Relaxed structures: InAu7Ge2

The amount of Ni in InAu7Ge2 was varied, by putting it in place of one Au atom (4-fold site) in cells of 20 and 10 atoms. In each cell the atoms and the lattice relaxed.

InAu7Ge2 (I4/mmm), relaxed in r2SCAN (our DFT code):
{"group": "I4/mmm", "cell": {"a": 4.357, "c": 20.017}, "sites": [["Au", "2a", 0, 0, 0], ["Au", "4d", 0, 0.5, 0.25], ["Au", "8g", 0, 0.5, 0.0977], ["Ge", "4e", 0, 0, 0.1748], ["In", "2b", 0, 0, 0.5]]}

InAu7Ge2 (I4/mmm), relaxed in SOGGA (VASP):
{"group": "I4/mmm", "cell": {"a": 4.287, "c": 19.813}, "sites": [["Au", "2a", 0, 0, 0], ["Au", "4d", 0, 0.5, 0.25], ["Au", "8g", 0, 0.5, 0.0978], ["Ge", "4e", 0, 0, 0.1745], ["In", "2b", 0, 0, 0.5]]}

InAu7Ge2 (I4/mmm), relaxed in rev-vdW-DF2 (VASP):
{"group": "I4/mmm", "cell": {"a": 4.489, "c": 19.213}, "sites": [["Au", "2a", 0, 0, 0], ["Au", "4d", 0, 0.5, 0.25], ["Au", "8g", 0, 0.5, 0.0972], ["Ge", "4e", 0, 0, 0.1741], ["In", "2b", 0, 0, 0.5]]}

InAu7Ge2 (I4/mmm), relaxed in r2SCAN+SOC (our DFT code):
{"group": "I4/mmm", "cell": {"a": 4.316, "c": 20.185}, "sites": [["Au", "2a", 0, 0, 0], ["Au", "4d", 0, 0.5, 0.25], ["Au", "8g", 0, 0.5, 0.0976], ["Ge", "4e", 0, 0, 0.1747], ["In", "2b", 0, 0, 0.5]]}

InAu7Ge2 (I4/mmm), relaxed in HSE06 (our DFT code) (doubtful: it relaxed to a cell whose proportions differ from the given one's by over 8%):
{"group": "I4/mmm", "cell": {"a": 4.512, "c": 18.825}, "sites": [["Au", "2a", 0, 0, 0], ["Au", "4d", 0, 0.5, 0.25], ["Au", "8g", 0, 0.5, 0.0989], ["Ge", "4e", 0, 0, 0.1727], ["In", "2b", 0, 0, 0.5]]}

InAu7Ge2 (I4/mmm), relaxed in BLYP (SIESTA):
{"group": "I4/mmm", "cell": {"a": 4.666, "c": 19.943}, "sites": [["Au", "2a", 0, 0, 0], ["Au", "4d", 0, 0.5, 0.25], ["Au", "8g", 0, 0.5, 0.0959], ["Ge", "4e", 0, 0, 0.1737], ["In", "2b", 0, 0, 0.5]]}

Ni substituting for Au (4-fold site) in InAu7Ge2 (I4/mmm), 7.14% Ni, relaxed in r2SCAN (our DFT code):
{"group": "C222", "cell": {"a": 6.175, "b": 19.383, "c": 6.185}, "sites": [["Au", "2a", 0, 0, 0], ["Au", "2b", 0, 0.5, 0], ["Au", "2c", 0, 0.5, 0.5], ["Au", "4g", 0, 0.1502, 0], ["Au", "4g", 0, 0.355, 0], ["Au", "4h", 0, 0.1514, 0.5], ["Au", "4h", 0, 0.3478, 0.5], ["Au", "4k", 0.25, 0.25, 0.7548], ["Ge", "8l", 0.233, 0.0701, 0.7319], ["In", "4k", 0.25, 0.25, 0.2432], ["Ni", "2d", 0, 0, 0.5]]}

Ni substituting for Au (4-fold site) in InAu7Ge2 (I4/mmm), 7.14% Ni, relaxed in PBEsol (our DFT code):
{"group": "C222", "cell": {"a": 6.125, "b": 19.195, "c": 6.148}, "sites": [["Au", "2a", 0, 0, 0], ["Au", "2b", 0, 0.5, 0], ["Au", "2c", 0, 0.5, 0.5], ["Au", "4g", 0, 0.1499, 0], ["Au", "4g", 0, 0.3546, 0], ["Au", "4h", 0, 0.1519, 0.5], ["Au", "4h", 0, 0.348, 0.5], ["Au", "4k", 0.25, 0.25, 0.7554], ["Ge", "8l", 0.2339, 0.0705, 0.7326], ["In", "4k", 0.25, 0.25, 0.2434], ["Ni", "2d", 0, 0, 0.5]]}

Ni substituting for Au (4-fold site) in InAu7Ge2 (I4/mmm), 7.14% Ni, relaxed in SOGGA (VASP):
{"group": "C222", "cell": {"a": 6.088, "b": 19.122, "c": 6.105}, "sites": [["Au", "2a", 0, 0, 0], ["Au", "2b", 0, 0.5, 0], ["Au", "2c", 0, 0.5, 0.5], ["Au", "4g", 0, 0.1499, 0], ["Au", "4g", 0, 0.3543, 0], ["Au", "4h", 0, 0.1517, 0.5], ["Au", "4h", 0, 0.3482, 0.5], ["Au", "4k", 0.25, 0.25, 0.7549], ["Ge", "8l", 0.2347, 0.0708, 0.7335], ["In", "4k", 0.25, 0.25, 0.2439], ["Ni", "2d", 0, 0, 0.5]]}

Ni substituting for Au (4-fold site) in InAu7Ge2 (I4/mmm), 7.14% Ni, relaxed in r2SCAN+SOC (our DFT code):
{"group": "C222", "cell": {"a": 6.003, "b": 19.661, "c": 6.211}, "sites": [["Au", "2a", 0, 0, 0], ["Au", "2c", 0, 0.5, 0.5], ["Au", "2d", 0, 0, 0.5], ["Au", "4g", 0, 0.153, 0], ["Au", "4g", 0, 0.3466, 0], ["Au", "4h", 0, 0.1434, 0.5], ["Au", "4h", 0, 0.3508, 0.5], ["Au", "4k", 0.25, 0.25, 0.7406], ["Ge", "8l", 0.2318, 0.4295, 0.7699], ["In", "4k", 0.25, 0.25, 0.2601], ["Ni", "2b", 0, 0.5, 0]]}

Ni substituting for Au (4-fold site) in InAu7Ge2 (I4/mmm), 7.14% Ni, relaxed in HSE06 (our DFT code):
{"group": "C222", "cell": {"a": 6.226, "b": 19.08, "c": 6.239}, "sites": [["Au", "2a", 0, 0, 0], ["Au", "2c", 0, 0.5, 0.5], ["Au", "2d", 0, 0, 0.5], ["Au", "4g", 0, 0.1505, 0], ["Au", "4g", 0, 0.3506, 0], ["Au", "4h", 0, 0.1462, 0.5], ["Au", "4h", 0, 0.3501, 0.5], ["Au", "4k", 0.25, 0.25, 0.749], ["Ge", "8l", 0.2344, 0.4298, 0.7659], ["In", "4k", 0.25, 0.25, 0.2542], ["Ni", "2b", 0, 0.5, 0]]}

Ni substituting for Au (4-fold site) in InAu7Ge2 (I4/mmm), 7.14% Ni, relaxed in BLYP (SIESTA):
{"group": "C222", "cell": {"a": 6.081, "b": 20.954, "c": 6.576}, "sites": [["Au", "2a", 0, 0, 0], ["Au", "2b", 0, 0.5, 0], ["Au", "2c", 0, 0.5, 0.5], ["Au", "4g", 0, 0.1477, 0], ["Au", "4g", 0, 0.3602, 0], ["Au", "4h", 0, 0.1626, 0.5], ["Au", "4h", 0, 0.344, 0.5], ["Au", "4k", 0.25, 0.25, 0.7696], ["Ge", "8l", 0.2194, 0.0716, 0.7156], ["In", "4k", 0.25, 0.25, 0.2269], ["Ni", "2d", 0, 0, 0.5]]}

Ni substituting for Au (4-fold site) in InAu7Ge2 (I4/mmm), 14.3% Ni, relaxed in r2SCAN (our DFT code) (doubtful):
10
Lattice="0 -4.2928 0 -4.2928 0 0 2.1464 -2.1464 -9.7809" pbc="T T T"
Au 0 -2.146 -7.854
Au -2.146 -4.293 -7.65
Ge -2.146 -2.146 -6.174
Ni -2.146 -4.293 -4.89
Au 0 -2.146 -4.89
Ge 0 -4.293 -3.607
Au -2.146 -4.293 -2.13
Au 0 -2.146 -1.927
In -2.146 -2.146 0
Au 0 0 0

Ni substituting for Au (4-fold site) in InAu7Ge2 (I4/mmm), 14.3% Ni, relaxed in PBEsol (our DFT code):
10
Lattice="0 -4.2691 0 -4.2691 0 0 2.1346 -2.1346 -9.6633" pbc="T T T"
Au 0 -2.135 -7.746
Au -2.135 -4.269 -7.585
Ge -2.135 -2.135 -6.111
Ni -2.135 -4.269 -4.832
Au 0 -2.135 -4.832
Ge 0 -4.269 -3.552
Au -2.135 -4.269 -2.079
Au 0 -2.135 -1.918
In -2.135 -2.135 0
Au 0 0 0

Ni substituting for Au (4-fold site) in InAu7Ge2 (I4/mmm), 14.3% Ni, relaxed in SOGGA (VASP):
10
Lattice="0 -4.2284 0 -4.2284 0 0 2.1142 -2.1142 -9.6887" pbc="T T T"
Au 0 -2.114 -7.763
Au -2.114 -4.228 -7.617
Ge -2.114 -2.114 -6.139
Ni -2.114 -4.228 -4.844
Au 0 -2.114 -4.844
Ge 0 -4.228 -3.55
Au -2.114 -4.228 -2.071
Au 0 -2.114 -1.925
In -2.114 -2.114 0
Au 0 0 0

Ni substituting for Au (4-fold site) in InAu7Ge2 (I4/mmm), 14.3% Ni, relaxed in rev-vdW-DF2 (VASP):
10
Lattice="0 -4.3445 0 -4.3445 0 0 2.1723 -2.1723 -9.6796" pbc="T T T"
Au 0 -2.172 -7.77
Au -2.172 -4.345 -7.595
Ge -2.172 -2.172 -6.113
Ni -2.172 -4.345 -4.84
Au 0 -2.172 -4.84
Ge 0 -4.345 -3.566
Au -2.172 -4.345 -2.084
Au 0 -2.172 -1.91
In -2.172 -2.172 0
Au 0 0 0

Ni substituting for Au (4-fold site) in InAu7Ge2 (I4/mmm), 14.3% Ni, relaxed in r2SCAN+SOC (our DFT code):
10
Lattice="0 -4.2637 0 -4.2637 0 0 2.1318 -2.1318 -9.8279" pbc="T T T"
Au 0 -2.132 -7.894
Au -2.132 -4.264 -7.696
Ge -2.132 -2.132 -6.214
Ni -2.132 -4.264 -4.914
Au 0 -2.132 -4.914
Ge 0 -4.264 -3.614
Au -2.132 -4.264 -2.131
Au 0 -2.132 -1.934
In -2.132 -2.132 0
Au 0 0 0

Ni substituting for Au (4-fold site) in InAu7Ge2 (I4/mmm), 14.3% Ni, relaxed in HSE06 (our DFT code):
10
Lattice="0 -4.3288 0 -4.3288 0 0 2.1644 -2.1644 -9.6309" pbc="T T T"
Au 0 -2.164 -7.708
Au -2.164 -4.329 -7.547
Ge -2.164 -2.164 -6.082
Ni -2.164 -4.329 -4.815
Au 0 -2.164 -4.815
Ge 0 -4.329 -3.548
Au -2.164 -4.329 -2.084
Au 0 -2.164 -1.923
In -2.164 -2.164 0
Au 0 0 0

Ni substituting for Au (4-fold site) in InAu7Ge2 (I4/mmm), 14.3% Ni, relaxed in BLYP (SIESTA):
10
Lattice="0 -4.5236 0 -4.5236 0 0 2.2618 -2.2618 -9.9186" pbc="T T T"
Au 0 -2.262 -7.984
Au -2.262 -4.524 -7.756
Ge -2.262 -2.262 -6.222
Ni -2.262 -4.524 -4.959
Au 0 -2.262 -4.959
Ge 0 -4.524 -3.697
Au -2.262 -4.524 -2.163
Au 0 -2.262 -1.934
In -2.262 -2.262 0
Au 0 0 0
